Computed properties of KLaTi2O6 (I-42m)

The starting structure is that of SrTiO3 (I4/mcm), with Sr replaced by equal parts of K and La in one ordered arrangement.

Method
Quantum ESPRESSO relaxed the cell in PBEsol, with GBRV 1.5 ultrasoft PBEsol pseudopotentials, cutoffs of 45 Ry for the orbitals and 360 Ry for the density, and Gaussian smearing of 0.02 eV. A copy was also relaxed with the machine-learned potential MACE-MPA-0.

Computing times, on virtual CPUs of a shared server
Method | k-points | One run
PBEsol (Quantum ESPRESSO) | 7×7×7 | 2.2 min on 6 CPUs
MACE-MPA-0 | n/a | under 1 s on 1 CPU
One run is the wall time to compute the 10-atom cell from scratch, at fixed geometry with those k-points, plus any analysis of its bands, orbitals and charges, which differs between methods.

Structure
{"space_group": "I-42m (No. 121)", "abc_angstrom": [5.464, 5.464, 7.845], "angles": [90, 90, 90], "sites": [["O", "8i", 0.2855, 0.2855, 0.2369], ["O", "4c", 0, 0.5, 0], ["K", "2a", 0, 0, 0], ["Ti", "4d", 0, 0.5, 0.25], ["La", "2b", 0, 0, 0.5]]}

Ti has 6 O at 1.95 to 1.96 Å.

Properties
Band gap (eV): PBEsol gives 1.97
Formation energy (eV/atom): PBEsol gives −3.130, MACE-MPA-0 gives −3.159
Volume per atom (Å³): PBEsol gives 11.71, MACE-MPA-0 gives 12.10
Highest TO phonon at Γ (cm⁻¹): MACE-MPA-0 gives 784

In PBEsol the gap is direct; the valence edge is mainly O p; the conduction edge is mainly Ti d.

Experiment
A sample of this composition has been made, with a cell that fits Pm-3m (Daniels et al., 2018).

Stability
At 0 K, PBEsol in the program VASP finds it unstable, with imaginary vibration at the zone centre (down to 48i cm⁻¹).